Sb2O2Se (Immm)

Sb2O2Se was modelled from Bi2S2Se (Immm) by replacing Bi by Sb, then replacing S by O.

Method
Structure relaxed by r2SCAN in the program VASP. Relaxed separately: PBEsol (VASP), the machine-learned potential MACE-MPA-0 and PBEsol+D3(BJ) (GPAW).

Computing times, on virtual CPUs of a shared Intel Xeon server
Method | k-points | One run
r2SCAN (VASP) | 10×10×10 | not given
PBEsol (VASP) | 10×10×10 | not given
PBEsol+D3(BJ) (GPAW) | 10×10×10 | 4.5 min on 8 CPUs
HSE06 (VASP) | 10×10×10 | not given
MACE-MPA-0 | n/a | under 1 s on 1 CPU
One run is the wall time to compute the 5-atom cell from scratch, at fixed geometry with those k-points, plus any analysis of its bands, orbitals and charges, which differs between methods. HSE06 (VASP) takes its exact exchange from every second k-point along each axis.

The cell's proportions changed by 36% as it relaxed. A machine-learned potential finds that this structure, once disturbed, distorts and gains at least 157 meV per atom. Optical values are for the mean permittivity over polarisations, from direct transitions, broadened by 0.1 eV or more, and lack excitons, local fields and phonons. They have a k-mesh of their own (18×18×18), which can leave them a few per cent off. In tests on known crystals, the index and extinction at 193 nm were typically 0.1 off, and at times 0.6. The density of states is a broadened average over interpolated bands, and can be 20% or more from the value at the Fermi level itself.

Structure
{"space_group": "Immm (No. 71)", "abc_angstrom": [3.833, 4.143, 13.049], "angles": [90, 90, 90], "sites": [["O", "4j", 0, 0.5, 0.2313], ["Se", "2b", 0.5, 0, 0], ["Sb", "4i", 0, 0, 0.1638]]}

Stability
At 0 K, PBEsol finds it unstable, with imaginary vibration at the zone centre (down to 122i cm⁻¹).

Properties
Property | r2SCAN | PBEsol | MACE-MPA-0 | PBEsol+D3(BJ)
Formation energy (eV/atom) | −0.748 | −0.787 | −0.839 | −0.743
Volume per atom (Å³) | 20.72 | 20.54 | 21.33 | 20.00
Reflectance at 589 nm (%) | 40.8 | 44.9 | n/a | n/a
Refractive index at 589 nm | 4.06 | 4.45 | n/a | n/a
Extinction coefficient at 193 nm | 1.15 | 1.26 | n/a | n/a
Density of states at E_F (states/eV per atom) | 0.04 | 0.08 | n/a | 0.09
Highest phonon at Γ (cm⁻¹) | n/a | 285 | 266 | n/a

It has no band gap in r2SCAN.